Crystal record: CaAuN (P42/mmc)

This crystal was built from CaCuN (P42/mmc) by replacing Cu by Au.

The geometry is from r2SCAN (VASP, 520 eV cutoff) under symmetry constraints. Values from PBEsol (VASP) and the machine-learned potential PET-MAD-S 1.6 follow a separate relaxation.

Computing times, on virtual CPUs of a shared Intel Xeon server
Method | k-points | One run
r2SCAN (VASP) | 6×6×4 | not given
r2SCAN (GPAW) | 6×6×4 | 18 min on 2 CPUs
PBEsol (VASP) | 6×6×4 | not given
PET-MAD-S 1.6 | n/a | under 1 s on 1 CPU
One run is the wall time to compute the 6-atom cell from scratch, at fixed geometry with those k-points, plus any analysis of its bands, orbitals and charges, which differs between methods.

A machine-learned potential finds that this structure, once disturbed, distorts and gains at least 46 meV per atom.

The crystal is tetragonal (P42/mmc). Its primitive cell in extended XYZ format, in Å:
6
Lattice="3.9728 0 0 0 3.9728 0 0 0 6.6912" pbc="T T T"
N 0 1.986 0
N 1.986 0 3.346
Ca 0 0 1.673
Ca 0 0 5.018
Au 1.986 1.986 0
Au 1.986 1.986 3.346

Ca has 4 N at 2.60 Å.

Property | r2SCAN | PBEsol | PET-MAD-S 1.6
Formation energy (eV/atom) | −0.519 | −0.480 | −0.522
Volume per atom (Å³) | 17.60 | 17.08 | 17.60
Bulk modulus (GPa) | n/a | 99 | 92
Shear modulus (GPa) | n/a | 44 | 45
Debye temperature from elasticity (K) | n/a | 300 | 305
Highest TO phonon at Γ (cm⁻¹) | n/a | 785 | 754

It has no band gap in r2SCAN. In GPAW, r2SCAN gives a formation energy of −0.440 eV/atom. SCAN in the program GPAW has no result, as it didn't converge within the allowed steps. TASK in the program GPAW has no result, as it didn't converge within the allowed steps.

At 0 K, PBEsol finds it unstable, with imaginary vibration at the zone centre (down to 222i cm⁻¹).